Relaxed structures: BiSCl

A uniaxial stress strained BiSCl along [010]. Positive strain is tensile. The atoms and the rest of the lattice relaxed, so that the only stress is the imposed one.

BiSCl (Pnma), relaxed in LDA (SIESTA):
{"group": "Pnma", "cell": {"a": 7.452, "b": 3.971, "c": 9.583}, "sites": [["Bi", "4c", 0.1605, 0.25, 0.1341], ["Cl", "4c", 0.0125, 0.25, 0.6867], ["S", "4c", 0.1839, 0.75, 0.9419]]}

BiSCl (Pnma), -1.5% uniaxial strain along [010], relaxed in PBE+D3(BJ) (GPAW):
{"group": "Pnma", "cell": {"a": 7.793, "b": 3.927, "c": 9.829}, "sites": [["Bi", "4c", 0.1437, 0.25, 0.1351], ["Cl", "4c", 0.0182, 0.25, 0.6864], ["S", "4c", 0.1784, 0.75, 0.9478]]}

BiSCl (Pnma), -1.5% uniaxial strain along [010], relaxed in LDA (SIESTA):
{"group": "Pnma", "cell": {"a": 7.503, "b": 3.91, "c": 9.64}, "sites": [["Bi", "4c", 0.1585, 0.25, 0.1349], ["Cl", "4c", 0.0153, 0.25, 0.6849], ["S", "4c", 0.1837, 0.75, 0.9417]]}

BiSCl (Pnma), -3% uniaxial strain along [010], relaxed in PBE+D3(BJ) (GPAW):
{"group": "Pnma", "cell": {"a": 7.808, "b": 3.868, "c": 9.914}, "sites": [["Bi", "4c", 0.1432, 0.25, 0.135], ["Cl", "4c", 0.0211, 0.25, 0.6859], ["S", "4c", 0.1789, 0.75, 0.9476]]}

BiSCl (Pnma), -3% uniaxial strain along [010], relaxed in LDA (SIESTA):
{"group": "Pnma", "cell": {"a": 7.553, "b": 3.851, "c": 9.69}, "sites": [["Bi", "4c", 0.1568, 0.25, 0.1355], ["Cl", "4c", 0.0176, 0.25, 0.683], ["S", "4c", 0.1834, 0.75, 0.9414]]}

BiSCl (Pnma), -4.5% uniaxial strain along [010], relaxed in PBE+D3(BJ) (GPAW):
{"group": "Pnma", "cell": {"a": 7.824, "b": 3.808, "c": 9.999}, "sites": [["Bi", "4c", 0.1427, 0.25, 0.1348], ["Cl", "4c", 0.0239, 0.25, 0.6854], ["S", "4c", 0.1794, 0.75, 0.9473]]}

BiSCl (Pnma), -4.5% uniaxial strain along [010], relaxed in LDA (SIESTA):
{"group": "Pnma", "cell": {"a": 7.602, "b": 3.791, "c": 9.735}, "sites": [["Bi", "4c", 0.1554, 0.25, 0.136], ["Cl", "4c", 0.0197, 0.25, 0.681], ["S", "4c", 0.183, 0.75, 0.9408]]}

BiSCl (Pnma), -4.5% uniaxial strain along [010], other dimensions held, relaxed in PBE+D3(BJ) (GPAW):
{"group": "Pnma", "cell": {"a": 7.775, "b": 3.808, "c": 9.747}, "sites": [["Bi", "4c", 0.1483, 0.25, 0.1358], ["Cl", "4c", 0.0191, 0.25, 0.6797], ["S", "4c", 0.1776, 0.75, 0.9437]]}

BiSCl (Pnma), -4.5% uniaxial strain along [010], other dimensions held, relaxed in LDA (SIESTA):
{"group": "Pnma", "cell": {"a": 7.453, "b": 3.791, "c": 9.582}, "sites": [["Bi", "4c", 0.1632, 0.25, 0.1345], ["Cl", "4c", 0.0138, 0.25, 0.6784], ["S", "4c", 0.1833, 0.75, 0.9374]]}
